Relaxed structures: Sr2Au2PAs

In Sr2Au2PAs, every Au atom was replaced by Cu, Ag, In or Hg. Each began in the structure of Sr2Au2PAs, and the atoms and the lattice relaxed within its symmetry.

Sr2Au2PAs (P-6m2), relaxed in rMS-RPBEl (VASP):
{"group": "P-6m2", "cell": {"a": 4.423, "c": 8.688}, "sites": [["As", "1d", "1/3", "2/3", 0.5], ["Au", "1c", "1/3", "2/3", 0], ["Au", "1f", "2/3", "1/3", 0.5], ["P", "1e", "2/3", "1/3", 0], ["Sr", "2g", 0, 0, 0.2456]]}

Sr2Au2PAs (P-6m2), relaxed in HSE06 (our DFT code):
{"group": "P-6m2", "cell": {"a": 4.418, "c": 8.517}, "sites": [["As", "1d", "1/3", "2/3", 0.5], ["Au", "1c", "1/3", "2/3", 0], ["Au", "1f", "2/3", "1/3", 0.5], ["P", "1e", "2/3", "1/3", 0], ["Sr", "2g", 0, 0, 0.2461]]}

Sr2Au2PAs (P-6m2), relaxed in HSE12+SOC (our DFT code):
{"group": "P-6m2", "cell": {"a": 4.396, "c": 8.522}, "sites": [["As", "1d", "1/3", "2/3", 0.5], ["Au", "1c", "1/3", "2/3", 0], ["Au", "1f", "2/3", "1/3", 0.5], ["P", "1e", "2/3", "1/3", 0], ["Sr", "2g", 0, 0, 0.2463]]}

Sr2Au2PAs (P-6m2), relaxed in vdW-DF-C09 (SIESTA):
{"group": "P-6m2", "cell": {"a": 4.435, "c": 8.286}, "sites": [["As", "1d", "1/3", "2/3", 0.5], ["Au", "1c", "1/3", "2/3", 0], ["Au", "1f", "2/3", "1/3", 0.5], ["P", "1e", "2/3", "1/3", 0], ["Sr", "2g", 0, 0, 0.2467]]}

Sr2Cu2PAs (P-6m2), relaxed in PBEsol (our DFT code):
{"group": "P-6m2", "cell": {"a": 4.134, "c": 8.46}, "sites": [["As", "1d", "1/3", "2/3", 0.5], ["Cu", "1c", "1/3", "2/3", 0], ["Cu", "1f", "2/3", "1/3", 0.5], ["P", "1e", "2/3", "1/3", 0], ["Sr", "2g", 0, 0, 0.2457]]}

Sr2Cu2PAs (P-6m2), relaxed in HSE06 (our DFT code):
{"group": "P-6m2", "cell": {"a": 4.217, "c": 8.471}, "sites": [["As", "1d", "1/3", "2/3", 0.5], ["Cu", "1c", "1/3", "2/3", 0], ["Cu", "1f", "2/3", "1/3", 0.5], ["P", "1e", "2/3", "1/3", 0], ["Sr", "2g", 0, 0, 0.2462]]}

Sr2Cu2PAs (P-6m2), relaxed in HSE12+SOC (our DFT code):
{"group": "P-6m2", "cell": {"a": 4.218, "c": 8.448}, "sites": [["As", "1d", "1/3", "2/3", 0.5], ["Cu", "1c", "1/3", "2/3", 0], ["Cu", "1f", "2/3", "1/3", 0.5], ["P", "1e", "2/3", "1/3", 0], ["Sr", "2g", 0, 0, 0.2462]]}

Sr2Ag2PAs (P-6m2), relaxed in PBEsol (our DFT code):
{"group": "P-6m2", "cell": {"a": 4.422, "c": 8.256}, "sites": [["Ag", "1c", "1/3", "2/3", 0], ["Ag", "1f", "2/3", "1/3", 0.5], ["As", "1d", "1/3", "2/3", 0.5], ["P", "1e", "2/3", "1/3", 0], ["Sr", "2g", 0, 0, 0.2464]]}

Sr2Ag2PAs (P-6m2), relaxed in HSE12+SOC (our DFT code):
{"group": "P-6m2", "cell": {"a": 4.482, "c": 8.34}, "sites": [["Ag", "1c", "1/3", "2/3", 0], ["Ag", "1f", "2/3", "1/3", 0.5], ["As", "1d", "1/3", "2/3", 0.5], ["P", "1e", "2/3", "1/3", 0], ["Sr", "2g", 0, 0, 0.2465]]}

Sr2In2PAs (P-6m2), unstable to distortion according to a learned potential, relaxed in PBEsol (our DFT code):
{"group": "P-6m2", "cell": {"a": 4.682, "c": 8.685}, "sites": [["As", "1d", "1/3", "2/3", 0.5], ["In", "1c", "1/3", "2/3", 0], ["In", "1f", "2/3", "1/3", 0.5], ["P", "1e", "2/3", "1/3", 0], ["Sr", "2g", 0, 0, 0.2459]]}

Sr2In2PAs (P-6m2), unstable to distortion according to a learned potential, relaxed in HSE06 (our DFT code):
{"group": "P-6m2", "cell": {"a": 4.726, "c": 8.922}, "sites": [["As", "1d", "1/3", "2/3", 0.5], ["In", "1c", "1/3", "2/3", 0], ["In", "1f", "2/3", "1/3", 0.5], ["P", "1e", "2/3", "1/3", 0], ["Sr", "2g", 0, 0, 0.2461]]}

Sr2In2PAs (P-6m2), unstable to distortion according to a learned potential, relaxed in HSE12+SOC (our DFT code):
{"group": "P-6m2", "cell": {"a": 4.711, "c": 8.938}, "sites": [["As", "1d", "1/3", "2/3", 0.5], ["In", "1c", "1/3", "2/3", 0], ["In", "1f", "2/3", "1/3", 0.5], ["P", "1e", "2/3", "1/3", 0], ["Sr", "2g", 0, 0, 0.2459]]}

Sr2Hg2PAs (P-6m2), unstable to distortion according to a learned potential, relaxed in PBEsol (our DFT code):
{"group": "P-6m2", "cell": {"a": 4.775, "c": 7.708}, "sites": [["As", "1d", "1/3", "2/3", 0.5], ["Hg", "1c", "1/3", "2/3", 0], ["Hg", "1f", "2/3", "1/3", 0.5], ["P", "1e", "2/3", "1/3", 0], ["Sr", "2g", 0, 0, 0.2449]]}

Sr2Hg2PAs (P-6m2), unstable to distortion according to a learned potential, relaxed in WC (GPAW):
{"group": "P-6m2", "cell": {"a": 4.792, "c": 7.747}, "sites": [["As", "1d", "1/3", "2/3", 0.5], ["Hg", "1c", "1/3", "2/3", 0], ["Hg", "1f", "2/3", "1/3", 0.5], ["P", "1e", "2/3", "1/3", 0], ["Sr", "2g", 0, 0, 0.245]]}

Sr2Hg2PAs (P-6m2), unstable to distortion according to a learned potential, relaxed in rMS-RPBEl (VASP):
{"group": "P-6m2", "cell": {"a": 4.849, "c": 8.09}, "sites": [["As", "1d", "1/3", "2/3", 0.5], ["Hg", "1c", "1/3", "2/3", 0], ["Hg", "1f", "2/3", "1/3", 0.5], ["P", "1e", "2/3", "1/3", 0], ["Sr", "2g", 0, 0, 0.2443]]}

Sr2Hg2PAs (P-6m2), unstable to distortion according to a learned potential, relaxed in HSE06 (our DFT code):
{"group": "P-6m2", "cell": {"a": 4.833, "c": 7.916}, "sites": [["As", "1d", "1/3", "2/3", 0.5], ["Hg", "1c", "1/3", "2/3", 0], ["Hg", "1f", "2/3", "1/3", 0.5], ["P", "1e", "2/3", "1/3", 0], ["Sr", "2g", 0, 0, 0.2443]]}

Sr2Hg2PAs (P-6m2), unstable to distortion according to a learned potential, relaxed in HSE12+SOC (our DFT code):
{"group": "P-6m2", "cell": {"a": 4.803, "c": 7.95}, "sites": [["As", "1d", "1/3", "2/3", 0.5], ["Hg", "1c", "1/3", "2/3", 0], ["Hg", "1f", "2/3", "1/3", 0.5], ["P", "1e", "2/3", "1/3", 0], ["Sr", "2g", 0, 0, 0.2444]]}

Sr2Hg2PAs (P-6m2), unstable to distortion according to a learned potential, relaxed in vdW-DF-C09 (SIESTA):
{"group": "P-6m2", "cell": {"a": 4.799, "c": 7.568}, "sites": [["As", "1d", "1/3", "2/3", 0.5], ["Hg", "1c", "1/3", "2/3", 0], ["Hg", "1f", "2/3", "1/3", 0.5], ["P", "1e", "2/3", "1/3", 0], ["Sr", "2g", 0, 0, 0.2458]]}

Sr2In2PAs (P-6m2), held on the lattice of Sr2Au2PAs, relaxed in r2SCAN (our DFT code):
{"group": "P-6m2", "cell": {"a": 4.421, "c": 8.504}, "sites": [["As", "1d", "1/3", "2/3", 0.5], ["In", "1c", "1/3", "2/3", 0], ["In", "1f", "2/3", "1/3", 0.5], ["P", "1e", "2/3", "1/3", 0], ["Sr", "2g", 0, 0, 0.246]]}

Sr2In2PAs (P-6m2), held on the lattice of Sr2Au2PAs, relaxed in PBEsol (our DFT code):
{"group": "P-6m2", "cell": {"a": 4.381, "c": 8.399}, "sites": [["As", "1d", "1/3", "2/3", 0.5], ["In", "1c", "1/3", "2/3", 0], ["In", "1f", "2/3", "1/3", 0.5], ["P", "1e", "2/3", "1/3", 0], ["Sr", "2g", 0, 0, 0.2459]]}

Sr2In2PAs (P-6m2), held on the lattice of Sr2Au2PAs, relaxed in HSE06 (our DFT code):
{"group": "P-6m2", "cell": {"a": 4.419, "c": 8.518}, "sites": [["As", "1d", "1/3", "2/3", 0.5], ["In", "1c", "1/3", "2/3", 0], ["In", "1f", "2/3", "1/3", 0.5], ["P", "1e", "2/3", "1/3", 0], ["Sr", "2g", 0, 0, 0.2459]]}

Sr2In2PAs (P-6m2), held on the lattice of Sr2Au2PAs, relaxed in HSE12+SOC (our DFT code):
{"group": "P-6m2", "cell": {"a": 4.397, "c": 8.52}, "sites": [["As", "1d", "1/3", "2/3", 0.5], ["In", "1c", "1/3", "2/3", 0], ["In", "1f", "2/3", "1/3", 0.5], ["P", "1e", "2/3", "1/3", 0], ["Sr", "2g", 0, 0, 0.2459]]}
